PdPtS2 (C2/m)

PdPtS2 was built from PdPtTe2 (C2/m; itself made from PtTe by substitution) by replacing Te by S.

The geometry is from PBE+D3(BJ) (VASP, 450 eV cutoff) under symmetry constraints.

Computing times, on virtual CPUs of a shared server
Method | k-points | One run
PBE+D3(BJ) (VASP) | 10×10×6 | 2.6 min on 4 CPUs
r2SCAN+rVV10 (VASP) | 10×10×6 | 3.2 min on 16 CPUs
One run is the wall time to compute the 8-atom cell from scratch, at fixed geometry with those k-points, plus any analysis of its bands, orbitals and charges, which differs between methods.

The density of states is a broadened average over interpolated bands, and can be 20% or more from the value at the Fermi level itself. The formation energy's elemental references include the S8 molecule.

Formation energy (eV/atom): PBE+D3(BJ) gives −0.262
Volume per atom (Å³): PBE+D3(BJ) gives 17.08
Density of states at E_F (states/eV per atom): PBE+D3(BJ) gives 0.55

It has no band gap in PBE+D3(BJ), and the states at the Fermi level are mainly S p, Pt d and Pd d. Local-orbital LDA in the program SIESTA disagrees on the formation energy, giving −0.408 eV/atom.

The crystal is monoclinic (C2/m). Its primitive cell in extended XYZ format, in Å:
8
Lattice="6.2357 -1.7904 0.0023 6.2357 1.7904 0.0023 -0.9982 0 6.1203" pbc="T T T"
Pd 0.171 0 4.213
Pd 11.302 0 1.911
S 7.624 0 3.359
S 9.611 0 5.811
S 1.862 0 0.314
S 3.85 0 2.766
Pt 4.535 0 4.96
Pt 6.938 0 1.165